Relaxed structures: TiPo

Films of TiPo with (11-20) faces were cut to different thicknesses. Each has the bulk's composition, and bare surfaces. The in-plane lattice was held at the bulk's, and all atoms relaxed.

TiPo (P63/mmc), relaxed in r2SCAN (our DFT code):
{"group": "P6_3/mmc", "cell": {"a": 3.824, "c": 7.446}, "sites": [["Po", "2c", "1/3", "2/3", 0.25], ["Ti", "2a", 0, 0, 0]]}

TiPo (P63/mmc), relaxed in LDA (CP2K):
{"group": "P6_3/mmc", "cell": {"a": 3.765, "c": 7.311}, "sites": [["Po", "2c", "1/3", "2/3", 0.25], ["Ti", "2a", 0, 0, 0]]}

The (11-20) surface of TiPo (P63/mmc), 3.7 Å film, relaxed in r2SCAN (our DFT code):
8
Lattice="7.4462 0 0 0 6.623 0 0 0 14.8616" pbc="T T F"
Po 5.585 1.656 5.964
Po 1.862 4.967 5.964
Ti 0 0 7.431
Ti 3.723 0 7.431
Ti 0 3.311 7.431
Ti 3.723 3.311 7.431
Po 1.862 1.656 8.898
Po 5.585 4.967 8.898

The (11-20) surface of TiPo (P63/mmc), 3.7 Å film, relaxed in PBEsol (our DFT code):
8
Lattice="7.5089 0 0 0 6.4512 0 0 0 14.8616" pbc="T T F"
Po 5.632 1.613 5.992
Po 1.877 4.838 5.992
Ti 0 0 7.431
Ti 3.754 0 7.431
Ti 0 3.226 7.431
Ti 3.754 3.226 7.431
Po 1.877 1.613 8.87
Po 5.632 4.838 8.87

The (11-20) surface of TiPo (P63/mmc), 3.7 Å film, relaxed in LDA (CP2K):
8
Lattice="7.3109 0 0 0 6.521 0 0 0 14.8616" pbc="T T F"
Po 5.483 1.63 6.01
Po 1.828 4.891 6.01
Ti 0 0 7.431
Ti 3.655 0 7.431
Ti 0 3.261 7.431
Ti 3.655 3.261 7.431
Po 1.828 1.63 8.852
Po 5.483 4.891 8.852

The (11-20) surface of TiPo (P63/mmc), 5.6 Å film, relaxed in r2SCAN (our DFT code):
12
Lattice="7.4462 0 0 0 6.623 0 0 0 16.7233" pbc="T T F"
Po 5.585 1.233 6.209
Po 1.862 5.39 6.209
Ti 0 3.311 6.989
Ti 3.723 3.311 6.989
Ti 0 0 8.362
Ti 3.723 0 8.362
Po 1.862 1.942 8.362
Po 5.585 4.681 8.362
Ti 0 3.311 9.735
Ti 3.723 3.311 9.735
Po 5.585 1.233 10.515
Po 1.862 5.39 10.515

The (11-20) surface of TiPo (P63/mmc), 5.6 Å film, relaxed in PBEsol (our DFT code):
12
Lattice="7.5089 0 0 0 6.4512 0 0 0 16.7233" pbc="T T F"
Po 5.632 1.164 6.27
Po 1.877 5.287 6.27
Ti 0 3.226 6.993
Ti 3.754 3.226 6.993
Ti 0 0 8.362
Ti 3.754 0 8.362
Po 1.877 1.916 8.362
Po 5.632 4.535 8.362
Ti 0 3.226 9.73
Ti 3.754 3.226 9.73
Po 5.632 1.164 10.453
Po 1.877 5.287 10.453

The (11-20) surface of TiPo (P63/mmc), 5.6 Å film, relaxed in LDA (CP2K):
12
Lattice="7.3109 0 0 0 6.521 0 0 0 16.7233" pbc="T T F"
Po 5.483 1.201 6.257
Po 1.828 5.32 6.257
Ti 0 3.261 7.009
Ti 3.655 3.261 7.009
Ti 0 0 8.362
Ti 3.655 0 8.362
Po 1.828 1.909 8.362
Po 5.483 4.612 8.362
Ti 0 3.261 9.714
Ti 3.655 3.261 9.714
Po 5.483 1.201 10.466
Po 1.828 5.32 10.466

The (11-20) surface of TiPo (P63/mmc), 7.4 Å film, relaxed in r2SCAN (our DFT code):
16
Lattice="7.4462 0 0 0 6.623 0 0 0 18.5849" pbc="T T F"
Po 5.585 1.329 6.16
Po 1.862 5.294 6.16
Ti 0 3.311 7.115
Ti 3.723 3.311 7.115
Ti 0 0 8.325
Ti 3.723 0 8.325
Po 1.862 2.023 8.536
Po 5.585 4.6 8.536
Po 5.585 1.288 10.049
Po 1.862 5.335 10.049
Ti 0 3.311 10.26
Ti 3.723 3.311 10.26
Ti 0 0 11.47
Ti 3.723 0 11.47
Po 1.862 1.983 12.425
Po 5.585 4.64 12.425

The (11-20) surface of TiPo (P63/mmc), 7.4 Å film, relaxed in PBEsol (our DFT code):
16
Lattice="7.5089 0 0 0 6.4512 0 0 0 18.5849" pbc="T T F"
Po 5.632 1.237 6.233
Po 1.877 5.214 6.233
Ti 0 3.226 7.099
Ti 3.754 3.226 7.099
Ti 0 0 8.303
Ti 3.754 0 8.303
Po 1.877 2.008 8.545
Po 5.632 4.443 8.545
Po 5.632 1.218 10.04
Po 1.877 5.234 10.04
Ti 0 3.226 10.282
Ti 3.754 3.226 10.282
Ti 0 0 11.486
Ti 3.754 0 11.486
Po 1.877 1.989 12.352
Po 5.632 4.462 12.352

The (11-20) surface of TiPo (P63/mmc), 7.4 Å film, relaxed in LDA (CP2K):
16
Lattice="7.3109 0 0 0 6.521 0 0 0 18.5849" pbc="T T F"
Po 5.483 1.261 6.199
Po 1.828 5.261 6.199
Ti 0 3.261 7.066
Ti 3.655 3.261 7.066
Ti 0 0 8.254
Ti 3.655 0 8.254
Po 1.828 2.035 8.544
Po 5.483 4.486 8.544
Po 5.483 1.226 10.041
Po 1.828 5.295 10.041
Ti 0 3.261 10.331
Ti 3.655 3.261 10.331
Ti 0 0 11.519
Ti 3.655 0 11.519
Po 1.828 2 12.386
Po 5.483 4.521 12.386

The (11-20) surface of TiPo (P63/mmc), 9.3 Å film, relaxed in r2SCAN (our DFT code):
20
Lattice="7.4462 0 0 0 6.623 0 0 0 20.4465" pbc="T T F"
Po 5.585 1.261 6.156
Po 1.862 5.362 6.156
Ti 0 3.311 6.994
Ti 3.723 3.311 6.994
Ti 0 0 8.239
Ti 3.723 0 8.239
Po 1.862 2.054 8.425
Po 5.585 4.569 8.425
Po 5.585 1.128 10.223
Ti 0 3.311 10.223
Ti 3.723 3.311 10.223
Po 1.862 5.495 10.223
Po 1.862 2.054 12.021
Po 5.585 4.569 12.021
Ti 0 0 12.207
Ti 3.723 0 12.207
Ti 0 3.311 13.453
Ti 3.723 3.311 13.453
Po 5.585 1.261 14.29
Po 1.862 5.362 14.29

The (11-20) surface of TiPo (P63/mmc), 9.3 Å film, relaxed in PBEsol (our DFT code):
20
Lattice="7.5089 0 0 0 6.4512 0 0 0 20.4465" pbc="T T F"
Po 5.632 1.179 6.276
Po 1.877 5.273 6.276
Ti 0 3.226 7.021
Ti 3.754 3.226 7.021
Ti 0 0 8.325
Ti 3.754 0 8.325
Po 1.877 2.026 8.455
Po 5.632 4.425 8.455
Po 5.632 1.101 10.223
Ti 0 3.226 10.223
Ti 3.754 3.226 10.223
Po 1.877 5.35 10.223
Po 1.877 2.026 11.991
Po 5.632 4.425 11.991
Ti 0 0 12.121
Ti 3.754 0 12.121
Ti 0 3.226 13.426
Ti 3.754 3.226 13.426
Po 5.632 1.179 14.171
Po 1.877 5.273 14.171

The (11-20) surface of TiPo (P63/mmc), 9.3 Å film, relaxed in LDA (CP2K):
20
Lattice="7.3109 0 0 0 6.521 0 0 0 20.4465" pbc="T T F"
Po 5.483 1.198 6.236
Po 1.828 5.323 6.236
Ti 0 3.261 6.964
Ti 3.655 3.261 6.964
Ti 0 0 8.296
Ti 3.655 0 8.296
Po 1.828 2.053 8.434
Po 5.483 4.468 8.434
Po 5.483 1.108 10.223
Ti 0 3.261 10.223
Ti 3.655 3.261 10.223
Po 1.828 5.413 10.223
Po 1.828 2.053 12.013
Po 5.483 4.468 12.013
Ti 0 0 12.151
Ti 3.655 0 12.151
Ti 0 3.261 13.483
Ti 3.655 3.261 13.483
Po 5.483 1.198 14.211
Po 1.828 5.323 14.211
